Crystal record: Ba6PbSnO2 (P4/mmm)

This crystal was modelled from Sr6PbSnO2 (P4/mmm; itself made from Ca3PbO by substitution) by replacing Sr by Ba.

GPAW relaxed the cell in LDA, with GPAW's LDA PAW data sets, plane waves to 800 eV, Gaussian smearing of 0.02 eV. That geometry also served for the hybrid PBE0 (VASP). A copy was also relaxed with the machine-learned potential SevenNet-0+D3(BJ) and PBE+D3 (VASP).

Computing times, on virtual CPUs of a shared server
Method | k-points | One run
LDA (GPAW) | 5×5×3 | 4.8 min on 2 CPUs
PBE+D3 (VASP) | 5×5×3 | not given
PBE0 (VASP) | 3×3×1 | not given
SevenNet-0+D3(BJ) | n/a | under 1 s on 1 CPU
One run is the wall time to compute the 10-atom cell from scratch, at fixed geometry with those k-points, plus any analysis of its bands, orbitals and charges, which differs between methods.

Spin-orbit coupling is left out of the properties listed below, though the crystal holds Pb.

The crystal is tetragonal (P4/mmm). Its primitive cell in POSCAR format:
Ba6PbSnO2
1.0
5.3619 0 0
0 0 -5.3619
0 10.7292 0
O Ba Sn Pb
2 6 1 1
Direct
0.5 0.5 0.2503
0.5 0.5 0.7497
0 0.5 0.2513
0.5 0.5 0
0.5 0 0.2513
0 0.5 0.7487
0.5 0.5 0.5
0.5 0 0.7487
0 0 0.5
0 0 0

Band gap (eV): LDA gives 0.00, PBE0 gives 0.62, PBE+D3 gives 0.00
Formation energy (eV/atom): LDA gives −1.561, SevenNet-0+D3(BJ) gives −1.518, PBE+D3 gives −1.423
Volume per atom (Å³): LDA gives 30.85, SevenNet-0+D3(BJ) gives 32.95, PBE+D3 gives 33.17
Bulk modulus (GPa): SevenNet-0+D3(BJ) gives 42

It has no band gap in LDA. mBJ in the program VASP has no result, as it failed a test of convergence.

At 0 K, SevenNet-0+D3(BJ) finds no imaginary vibration in a supercell of 40 atoms.